Relaxed structures: KGa3

In KGa3, one Ga atom in 18 (5-fold site) was replaced by Al, Si or Sn. All runs used one cell of 24 atoms, in which the atoms and the lattice relaxed.

Al substituting for Ga (5-fold site) in KGa3 (F222), 1 in 18, relaxed in r2SCAN:
24
Lattice="-3.1298 -3.1405 -7.3765 -3.1294 -3.1178 7.3668 -6.2222 6.2213 0.0093" pbc="T T T"
Ga -6.241 -0.034 -7.351
Ga -3.124 -1.849 -4.084
Ga -9.365 1.798 -4.097
Ga -7.525 -0.03 -3.271
Ga -4.951 -0.002 -3.263
K -6.212 -3.126 -1.864
K -6.27 3.118 -1.86
Ga -9.366 -1.258 -1.592
Ga -3.128 -1.217 -1.567
Ga -9.355 1.163 -1.587
Al -3.115 1.227 -1.631
K -12.464 -0.034 0.01
K -6.258 -0.011 -0.004
Ga -9.351 3.072 0.002
Ga -7.46 -3.148 1.584
Ga -5.037 -3.15 1.582
Ga -7.442 3.095 1.589
Ga -5.023 3.123 1.592
K -9.36 -0.035 1.873
K -3.122 -0.016 1.877
Ga -6.241 -1.303 3.212
Ga -6.231 1.273 3.267
Ga -4.419 -3.12 4.106
Ga -8.068 3.102 4.106

Al substituting for Ga (5-fold site) in KGa3 (F222), 1 in 18, relaxed in PBEsol:
24
Lattice="-3.1189 -3.1314 -7.365 -3.1192 -3.1042 7.3537 -6.1909 6.1884 0.0115" pbc="T T T"
Ga -6.214 -0.04 -7.332
Ga -3.109 -1.847 -4.083
Ga -9.328 1.782 -4.099
Ga -7.492 -0.04 -3.255
Ga -4.934 -0.004 -3.249
K -6.188 -3.119 -1.861
K -6.242 3.099 -1.847
Ga -9.327 -1.274 -1.59
Ga -3.117 -1.217 -1.563
Ga -9.314 1.157 -1.586
Al -3.102 1.236 -1.632
K -12.415 -0.041 0.011
K -6.228 -0.015 -0.005
Ga -9.31 3.05 0
Ga -7.437 -3.143 1.584
Ga -5.005 -3.144 1.581
Ga -7.421 3.076 1.591
Ga -4.993 3.106 1.594
K -9.319 -0.047 1.858
K -3.109 -0.017 1.866
Ga -6.218 -1.301 3.192
Ga -6.201 1.26 3.254
Ga -4.4 -3.112 4.108
Ga -8.033 3.084 4.112

Si substituting for Ga (5-fold site) in KGa3 (F222), 1 in 18, relaxed in r2SCAN:
24
Lattice="-3.1419 -3.08 -7.3288 -3.1457 -3.1608 7.3647 -6.1807 6.1339 -0.0329" pbc="T T T"
Ga -3.1 -1.821 -4.162
Ga -9.317 1.77 -4.101
Ga -7.522 -0.057 -3.217
Ga -4.956 -0.071 -3.214
K -6.196 3.037 -1.876
K -6.271 -3.147 -1.804
Si -3.11 1.184 -1.706
Ga -9.378 -1.272 -1.563
Ga -3.136 -1.231 -1.617
Ga -9.323 1.159 -1.572
Ga -3.101 3.027 -0.052
Ga -3.129 -3.071 0.043
K -6.193 -0.046 0.006
K -0.046 -0.013 0
Ga -7.495 -3.2 1.615
Ga -5.037 -3.119 1.619
Ga -7.417 3.032 1.605
Ga -4.983 3.015 1.592
K -9.352 -0.08 1.829
K -3.115 -0.034 1.879
Ga -6.277 -1.338 3.203
Ga -6.236 1.209 3.255
Ga -4.426 -3.157 4.149
Ga -8.034 3.045 4.119

Si substituting for Ga (5-fold site) in KGa3 (F222), 1 in 18, relaxed in PBEsol:
24
Lattice="-3.135 -3.0706 -7.3171 -3.137 -3.1554 7.3539 -6.1456 6.0993 -0.0355" pbc="T T T"
Ga -3.088 -1.818 -4.156
Ga -9.277 1.75 -4.099
Ga -7.492 -0.076 -3.201
Ga -4.942 -0.07 -3.211
K -6.164 3.016 -1.881
K -6.253 -3.145 -1.797
Si -3.109 1.178 -1.71
Ga -9.343 -1.291 -1.557
Ga -3.119 -1.241 -1.615
Ga -9.282 1.147 -1.567
Ga -3.088 3.001 -0.059
Ga -3.116 -3.062 0.046
K -6.162 -0.042 0.004
K -0.046 -0.019 0.003
Ga -7.48 -3.2 1.606
Ga -5.017 -3.114 1.612
Ga -7.387 3.007 1.605
Ga -4.945 2.994 1.591
K -9.313 -0.094 1.821
K -3.101 -0.041 1.879
Ga -6.257 -1.339 3.192
Ga -6.206 1.195 3.244
Ga -4.409 -3.152 4.144
Ga -7.997 3.026 4.122

Sn substituting for Ga (5-fold site) in KGa3 (F222), 1 in 18, relaxed in r2SCAN:
24
Lattice="-3.1659 -3.1805 -7.4347 -3.1687 -3.1573 7.4261 -6.2034 6.207 0.0113" pbc="T T T"
Ga -3.156 -1.891 -4.259
Ga -9.416 1.753 -4.146
Ga -7.573 -0.082 -3.269
Ga -5.008 -0.123 -3.274
K -6.293 -3.219 -1.863
K -6.258 3.056 -1.818
Ga -3.18 -1.404 -1.7
Ga -9.428 -1.296 -1.662
Ga -9.388 1.142 -1.63
Sn -3.107 1.235 -1.551
K -12.482 -0.163 -0.005
K -6.311 -0.102 -0.01
Ga -9.365 3.011 0.025
Ga -9.438 -3.004 0.115
Ga -7.52 -3.181 1.645
Ga -5.061 -3.196 1.607
Ga -7.462 3.045 1.632
Ga -5.033 3.142 1.656
K -9.39 -0.034 1.933
K -3.132 -0.043 1.884
Ga -6.263 -1.356 3.175
Ga -6.222 1.226 3.271
Ga -4.435 -3.266 4.128
Ga -8.073 3.05 4.152

Sn substituting for Ga (5-fold site) in KGa3 (F222), 1 in 18, relaxed in PBEsol:
24
Lattice="-3.1586 -3.1688 -7.4265 -3.1601 -3.1492 7.4188 -6.1699 6.1697 0.0093" pbc="T T T"
Ga -3.145 -1.889 -4.263
Ga -9.385 1.731 -4.148
Ga -7.542 -0.091 -3.26
Ga -4.986 -0.116 -3.27
K -6.275 -3.21 -1.867
K -6.228 3.033 -1.815
Ga -3.169 -1.412 -1.706
Ga -9.389 -1.312 -1.669
Ga -9.353 1.134 -1.628
Sn -3.09 1.233 -1.539
K -12.426 -0.184 -0.005
K -6.289 -0.114 -0.009
Ga -9.319 2.986 0.024
Ga -9.41 -2.989 0.117
Ga -7.498 -3.184 1.634
Ga -5.036 -3.19 1.604
Ga -7.437 3.019 1.632
Ga -5.002 3.113 1.655
K -9.352 -0.044 1.937
K -3.121 -0.048 1.879
Ga -6.244 -1.364 3.176
Ga -6.193 1.205 3.257
Ga -4.423 -3.264 4.13
Ga -8.04 3.029 4.156
